Relaxed structures: TaRuN

In TaRuN, every Ta atom was replaced by Nb, Mo or W. Each began in the structure of TaRuN, and the atoms and the lattice relaxed within its symmetry.

TaRuN (P4/nmm), relaxed in r2SCAN:
{"group": "P4/nmm", "origin": 2, "cell": {"a": 3.006, "c": 7.93}, "sites": [["N", "2c", 0.25, 0.25, 0.3829], ["Ru", "2c", 0.25, 0.25, 0.1156], ["Ta", "2c", 0.25, 0.25, 0.667]]}

MoRuN (P4/nmm), relaxed in r2SCAN:
{"group": "P4/nmm", "origin": 2, "cell": {"a": 2.834, "c": 8.538}, "sites": [["Mo", "2c", 0.25, 0.25, 0.6675], ["N", "2c", 0.25, 0.25, 0.4056], ["Ru", "2c", 0.25, 0.25, 0.1039]]}

MoRuN (P4/nmm), relaxed in PBEsol:
{"group": "P4/nmm", "origin": 2, "cell": {"a": 2.814, "c": 8.516}, "sites": [["Mo", "2c", 0.25, 0.25, 0.6676], ["N", "2c", 0.25, 0.25, 0.4073], ["Ru", "2c", 0.25, 0.25, 0.1035]]}

MoRuN (P4/nmm), held on the lattice of TaRuN, relaxed in r2SCAN:
{"group": "P4/nmm", "origin": 2, "cell": {"a": 3.006, "c": 7.929}, "sites": [["Mo", "2c", 0.25, 0.25, 0.6614], ["N", "2c", 0.25, 0.25, 0.3795], ["Ru", "2c", 0.25, 0.25, 0.1191]]}

MoRuN (P4/nmm), held on the lattice of TaRuN, relaxed in PBEsol:
{"group": "P4/nmm", "origin": 2, "cell": {"a": 2.997, "c": 7.863}, "sites": [["Mo", "2c", 0.25, 0.25, 0.6589], ["N", "2c", 0.25, 0.25, 0.3777], ["Ru", "2c", 0.25, 0.25, 0.1183]]}
